Relaxed structures: NaNbO3

In NaNbO3, one Na atom in 8 was replaced by Li or Cd. All runs used one cell of 40 atoms, in which the atoms and the lattice relaxed.

Li substituting for Na in NaNbO3 (R3c), 1 in 8, relaxed in LDA (Quantum ESPRESSO):
{"group": "R3", "cell": {"a": 10.794, "c": 13.597}, "sites": [["Li", "3a", 0, 0, 0.3021], ["Na", "3a", 0, 0, 0.773], ["Na", "9b", 0.0014, 0.5012, 0.7726], ["Na", "9b", 0.1673, 0.8317, 0.6058], ["Nb", "3a", 0, 0, 0.0091], ["Nb", "3a", 0, 0, 0.5132], ["Nb", "9b", 0.0018, 0.5009, 0.0112], ["Nb", "9b", 0.1681, 0.8306, 0.8444], ["O", "9b", 0.0004, 0.2039, 0.2495], ["O", "9b", 0.0013, 0.7857, 0.7475], ["O", "9b", 0.0017, 0.2894, 0.7487], ["O", "9b", 0.0056, 0.7143, 0.2458], ["O", "9b", 0.0415, 0.8813, 0.4128], ["O", "9b", 0.0472, 0.1659, 0.9129], ["O", "9b", 0.1702, 0.0452, 0.5812], ["O", "9b", 0.1708, 0.1219, 0.0777]]}

Cd substituting for Na in NaNbO3 (R3c), 1 in 8, relaxed in LDA (Quantum ESPRESSO):
{"group": "R3", "cell": {"a": 10.865, "c": 13.509}, "sites": [["Cd", "3a", 0, 0, 0.2669], ["Na", "3a", 0, 0, 0.7639], ["Na", "9b", 0.1655, 0.8318, 0.5971], ["Na", "9b", 0.1661, 0.8326, 0.0974], ["Nb", "3a", 0, 0, 0.0079], ["Nb", "3a", 0, 0, 0.5065], ["Nb", "9b", 0.0021, 0.5022, 0.5065], ["Nb", "9b", 0.1675, 0.3355, 0.34], ["O", "9b", 0.0006, 0.7844, 0.7529], ["O", "9b", 0.0008, 0.2035, 0.2524], ["O", "9b", 0.001, 0.7151, 0.2527], ["O", "9b", 0.0013, 0.2877, 0.7526], ["O", "9b", 0.0464, 0.1664, 0.9181], ["O", "9b", 0.0471, 0.8822, 0.4197], ["O", "9b", 0.1676, 0.1197, 0.0847], ["O", "9b", 0.1685, 0.0474, 0.5869]]}
